Crystal record: CrFeCu2Sb2 (P4mm)

This crystal was derived from MoFeCu2Sb2 (P4mm; itself made from CuMnAs by substitution) by replacing Mo by Cr.

Method
PBEsol: plane-wave DFT (VASP), gave the structure
SevenNet-l3i5: machine-learned potential, relaxed for itself

Computing times, on virtual CPUs of a shared server
Method | k-points | One run
PBEsol (VASP) | 10×10×6 | 4.2 min on 2 CPUs
SevenNet-l3i5 | n/a | under 1 s on 1 CPU
One run is the wall time to compute the 6-atom cell from scratch, at fixed geometry with those k-points, plus any analysis of its bands, orbitals and charges, which differs between methods.

The density of states is a broadened average over interpolated bands, and can be 20% or more from the value at the Fermi level itself. The spins were started parallel, and another order may lie lower.

Properties
Property | PBEsol | SevenNet-l3i5
Formation energy (eV/atom) | 0.252 | 0.178
Spin moment per atom (μB) | 1.00 | n/a
Volume per atom (Å³) | 16.01 | 16.30
Bulk modulus (GPa) | n/a | 98
Density of states at E_F (states/eV per atom) | 0.92 | n/a

It has no band gap in PBEsol.

Stability
At 0 K, SevenNet-l3i5 finds no imaginary vibration in a supercell of 48 atoms. In PBEsol it is unstable against its elements.

Structure
data_CrFeCu2Sb2
_symmetry_space_group_name_H-M 'P4mm'
_symmetry_Int_Tables_number 99
_cell_length_a 3.891
_cell_length_b 3.891
_cell_length_c 6.346
_cell_angle_alpha 90
_cell_angle_beta 90
_cell_angle_gamma 90
loop_
_atom_site_label
_atom_site_fract_x
_atom_site_fract_y
_atom_site_fract_z
Fe1 0.5 0.5 0.7834
Cu1 0 0.5 0.5045
Cr1 0 0 0.2167
Sb1 0 0 0.7934
Sb2 0.5 0.5 0.1975